Magnetic moments of GeVFeO4 (P212121)

The starting structure is that of Fe2SiO4 (Pnma), with the Fe on one of its sites replaced by V, and Si replaced by Ge.

VASP relaxed the atoms and the lattice in PBE+U, with PBE PAW potentials (O, V_pv, Fe_pv, Ge_d), a 520 eV cutoff, Gaussian smearing of 0.05 eV, U = 3.25 eV on V d, U = 5.3 eV on Fe d and 2×4×5 k-points along the computed cell's own vectors. r2SCAN was run once at that geometry, with no U, from the same starting spins. The spins are collinear and spin–orbit coupling is left out, so no moment has an orbital part. An atom's moment is the part within a sphere round it, so the atoms' moments needn't add up to the cell's. In a test, such moments on V to Ni lay typically 0.2 to 0.4 μB from measured ordered moments. In a test, a search of spin orders like the one below ended with antiparallel spins for three in four known antiferromagnets, and with parallel ones for seven in eight ferromagnets.

Computing times, on virtual CPUs of a shared server
Method | k-points | Work | Runs | Total CPU time
PBE+U (VASP) | 2×4×5 | 1 cell of 28 atoms, relaxed | 9 | 13 h
r2SCAN (VASP) | 2×4×5 | 1 cell of 28 atoms, fixed geometry | 1 | 2.3 h
A total includes any relaxation, mostly from another method's geometry, and further runs for band edges, spin states, other properties or references, whose cells and meshes can differ.

The PBE+U formation energy is against the pure elements, each relaxed by the same method but with no U on V or Fe. It includes the fitted corrections of Wang et al. (2021) that the Materials Project uses: −0.687 eV for each O, −1.700 eV for each V and −2.256 eV for each Fe. In a test on known compounds, such values lay typically 0.05 eV per atom from measured enthalpies, and over 0.18 in one case of ten. It doesn't show whether the crystal is stable against other compounds.

The crystal is orthorhombic (P212121). Its 28-atom cell in fractional coordinates:
a, b, c = 10.716, 6.237, 5.074 Å; α, β, γ = 90°, 90°, 90°
O 0.0964 0.7542 0.2167
O 0.9036 0.2542 0.7833
O 0.4036 0.2458 0.7167
O 0.5964 0.7458 0.2833
O 0.4448 0.7453 0.7825
O 0.5552 0.2453 0.2175
O 0.0552 0.2547 0.2825
O 0.9448 0.7547 0.7175
O 0.1641 0.9818 0.7295
O 0.8359 0.4818 0.2705
O 0.3359 0.0182 0.2295
O 0.6641 0.5182 0.7705
O 0.8342 0.0308 0.2677
O 0.1658 0.5308 0.7323
O 0.6658 0.9692 0.7677
O 0.3342 0.4692 0.2323
V 0.0005 0.0054 0.9997
V 0.9995 0.5054 0.0003
V 0.4995 0.9946 0.4997
V 0.5005 0.4946 0.5003
Fe 0.2786 0.7467 0.0159
Fe 0.7214 0.2467 0.9841
Fe 0.2214 0.2533 0.5159
Fe 0.7786 0.7533 0.4841
Ge 0.0976 0.7552 0.5639
Ge 0.9024 0.2552 0.4361
Ge 0.4024 0.2448 0.0639
Ge 0.5976 0.7448 0.9361

Spin moments in μB, in the same order of atoms:
PBE+U: 0.01 −0.01 −0.01 0.01 0.01 −0.01 −0.01 0.01 −0.02 0.02 0.02 −0.02 0.00 0.00 0.00 0.00 2.68 −2.68 −2.68 2.68 3.75 −3.75 −3.75 3.75 0.00 0.00 0.00 0.00
r2SCAN: 0.02 −0.02 −0.02 0.02 0.03 −0.03 −0.03 0.03 −0.03 0.03 0.03 −0.03 0.01 −0.01 −0.01 0.01 2.58 −2.58 −2.58 2.58 3.63 −3.63 −3.63 3.63 0.00 0.00 0.00 0.00

Property | Method and value
Net spin moment of the 28-atom cell | PBE+U gives 0.00 μB, r2SCAN gives 0.00 μB
Formation energy | PBE+U gives −1.993 eV/atom
Volume | PBE+U gives 12.11 Å³ per atom

In PBE+U the state given has antiparallel spins that cancel, and a gap at the computed k-points. Its spins started with sizes of 3 μB on V and 5 μB on Fe. The crystal was first relaxed from a start with parallel spins, and two other patterns of signs were then tried at that geometry. The lower lay 40 meV per atom of Fe or V below the first state, so it was relaxed in its turn and is the one given. The first had parallel spins, with a net moment of 28.00 μB for this cell. An order that wasn't tried may lie lower. The relaxation kept the symmetry of the atoms and their starting spins. Any distortions of under 0.02 Å were then averaged out. The crystal started in the space group Pnma and ended in P212121. That change may belong to this one state at 0 K, and need not be seen in a sample.